Relaxed structures: Sn5Si8C

In Sn5Si8C, every Sn atom was replaced by Ge or Pb. Each began in the structure of Sn5Si8C, and the atoms and the lattice relaxed within its symmetry.

Sn5Si8C (R3m), unstable to distortion according to a learned potential, relaxed in PBEsol (VASP):
{"group": "R3m", "cell": {"a": 4.011, "c": 70.31}, "sites": [["C", "3a", 0, 0, 0.2081], ["Si", "3a", 0, 0, 0.0743], ["Si", "3a", 0, 0, 0.1078], ["Si", "3a", 0, 0, 0.364], ["Si", "3a", 0, 0, 0.3974], ["Si", "3a", 0, 0, 0.5022], ["Si", "3a", 0, 0, 0.5354], ["Si", "3a", 0, 0, 0.7846], ["Si", "3a", 0, 0, 0.9626], ["Sn", "3a", 0, 0, 0.2389], ["Sn", "3a", 0, 0, 0.6434], ["Sn", "3a", 0, 0, 0.6834], ["Sn", "3a", 0, 0, 0.8216], ["Sn", "3a", 0, 0, 0.9263]]}

Sn5Si8C (R3m), unstable to distortion according to a learned potential, relaxed in LDA (CP2K):
{"group": "R3m", "cell": {"a": 3.976, "c": 69.122}, "sites": [["C", "3a", 0, 0, 0.209], ["Si", "3a", 0, 0, 0.074], ["Si", "3a", 0, 0, 0.1078], ["Si", "3a", 0, 0, 0.3633], ["Si", "3a", 0, 0, 0.397], ["Si", "3a", 0, 0, 0.5022], ["Si", "3a", 0, 0, 0.5357], ["Si", "3a", 0, 0, 0.7848], ["Si", "3a", 0, 0, 0.9624], ["Sn", "3a", 0, 0, 0.24], ["Sn", "3a", 0, 0, 0.643], ["Sn", "3a", 0, 0, 0.6829], ["Sn", "3a", 0, 0, 0.8219], ["Sn", "3a", 0, 0, 0.9259]]}

Ge5Si8C (R3m), relaxed in PBEsol (VASP):
{"group": "R3m", "cell": {"a": 3.805, "c": 65.513}, "sites": [["C", "3a", 0, 0, 0.7863], ["Ge", "3a", 0, 0, 0.0749], ["Ge", "3a", 0, 0, 0.1761], ["Ge", "3a", 0, 0, 0.3217], ["Ge", "3a", 0, 0, 0.359], ["Ge", "3a", 0, 0, 0.7558], ["Si", "3a", 0, 0, 0.0386], ["Si", "3a", 0, 0, 0.2127], ["Si", "3a", 0, 0, 0.4609], ["Si", "3a", 0, 0, 0.4966], ["Si", "3a", 0, 0, 0.6063], ["Si", "3a", 0, 0, 0.6421], ["Si", "3a", 0, 0, 0.8915], ["Si", "3a", 0, 0, 0.9274]]}

Ge5Si8C (R3m), relaxed in LDA (CP2K):
{"group": "R3m", "cell": {"a": 3.764, "c": 64.838}, "sites": [["C", "3a", 0, 0, 0.214], ["Ge", "3a", 0, 0, 0.2445], ["Ge", "3a", 0, 0, 0.6409], ["Ge", "3a", 0, 0, 0.6781], ["Ge", "3a", 0, 0, 0.8239], ["Ge", "3a", 0, 0, 0.9251], ["Si", "3a", 0, 0, 0.0725], ["Si", "3a", 0, 0, 0.1085], ["Si", "3a", 0, 0, 0.3577], ["Si", "3a", 0, 0, 0.3935], ["Si", "3a", 0, 0, 0.5034], ["Si", "3a", 0, 0, 0.5391], ["Si", "3a", 0, 0, 0.7874], ["Si", "3a", 0, 0, 0.9614]]}

Pb5Si8C (R3m), unstable to distortion according to a learned potential, relaxed in PBEsol (VASP):
{"group": "R3m", "cell": {"a": 3.33, "c": 95.889}, "sites": [["C", "3a", 0, 0, 0.2046], ["Pb", "3a", 0, 0, 0.2301], ["Pb", "3a", 0, 0, 0.6476], ["Pb", "3a", 0, 0, 0.6832], ["Pb", "3a", 0, 0, 0.8144], ["Pb", "3a", 0, 0, 0.9291], ["Si", "3a", 0, 0, 0.0792], ["Si", "3a", 0, 0, 0.1034], ["Si", "3a", 0, 0, 0.3755], ["Si", "3a", 0, 0, 0.3999], ["Si", "3a", 0, 0, 0.5079], ["Si", "3a", 0, 0, 0.5332], ["Si", "3a", 0, 0, 0.7835], ["Si", "3a", 0, 0, 0.9585]]}

Pb5Si8C (R3m), unstable to distortion according to a learned potential, relaxed in LDA (CP2K):
{"group": "R3m", "cell": {"a": 3.298, "c": 94.419}, "sites": [["C", "3a", 0, 0, 0.7949], ["Pb", "3a", 0, 0, 0.0705], ["Pb", "3a", 0, 0, 0.1861], ["Pb", "3a", 0, 0, 0.3174], ["Pb", "3a", 0, 0, 0.3525], ["Pb", "3a", 0, 0, 0.7695], ["Si", "3a", 0, 0, 0.0413], ["Si", "3a", 0, 0, 0.2166], ["Si", "3a", 0, 0, 0.4663], ["Si", "3a", 0, 0, 0.4919], ["Si", "3a", 0, 0, 0.6004], ["Si", "3a", 0, 0, 0.6249], ["Si", "3a", 0, 0, 0.8966], ["Si", "3a", 0, 0, 0.9211]]}

Pb5Si8C (R3m), held on the lattice of Sn5Si8C, relaxed in r2SCAN (VASP):
{"group": "R3m", "cell": {"a": 4.038, "c": 70.273}, "sites": [["C", "3a", 0, 0, 0.2046], ["Pb", "3a", 0, 0, 0.2365], ["Pb", "3a", 0, 0, 0.6449], ["Pb", "3a", 0, 0, 0.6858], ["Pb", "3a", 0, 0, 0.8204], ["Pb", "3a", 0, 0, 0.9274], ["Si", "3a", 0, 0, 0.0749], ["Si", "3a", 0, 0, 0.1078], ["Si", "3a", 0, 0, 0.3665], ["Si", "3a", 0, 0, 0.3992], ["Si", "3a", 0, 0, 0.5013], ["Si", "3a", 0, 0, 0.5336], ["Si", "3a", 0, 0, 0.7834], ["Si", "3a", 0, 0, 0.9637]]}

Pb5Si8C (R3m), held on the lattice of Sn5Si8C, relaxed in PBEsol (VASP):
{"group": "R3m", "cell": {"a": 4.011, "c": 70.309}, "sites": [["C", "3a", 0, 0, 0.2021], ["Pb", "3a", 0, 0, 0.2344], ["Pb", "3a", 0, 0, 0.6458], ["Pb", "3a", 0, 0, 0.6863], ["Pb", "3a", 0, 0, 0.82], ["Pb", "3a", 0, 0, 0.9278], ["Si", "3a", 0, 0, 0.0753], ["Si", "3a", 0, 0, 0.1082], ["Si", "3a", 0, 0, 0.3675], ["Si", "3a", 0, 0, 0.4001], ["Si", "3a", 0, 0, 0.5015], ["Si", "3a", 0, 0, 0.5338], ["Si", "3a", 0, 0, 0.7831], ["Si", "3a", 0, 0, 0.9641]]}

Pb5Si8C (R3m), held on the lattice of Sn5Si8C, relaxed in LDA (CP2K):
{"group": "R3m", "cell": {"a": 3.976, "c": 69.124}, "sites": [["C", "3a", 0, 0, 0.2062], ["Pb", "3a", 0, 0, 0.2381], ["Pb", "3a", 0, 0, 0.6443], ["Pb", "3a", 0, 0, 0.6847], ["Pb", "3a", 0, 0, 0.8208], ["Pb", "3a", 0, 0, 0.9269], ["Si", "3a", 0, 0, 0.0744], ["Si", "3a", 0, 0, 0.1078], ["Si", "3a", 0, 0, 0.3654], ["Si", "3a", 0, 0, 0.3985], ["Si", "3a", 0, 0, 0.5015], ["Si", "3a", 0, 0, 0.5344], ["Si", "3a", 0, 0, 0.7836], ["Si", "3a", 0, 0, 0.9634]]}
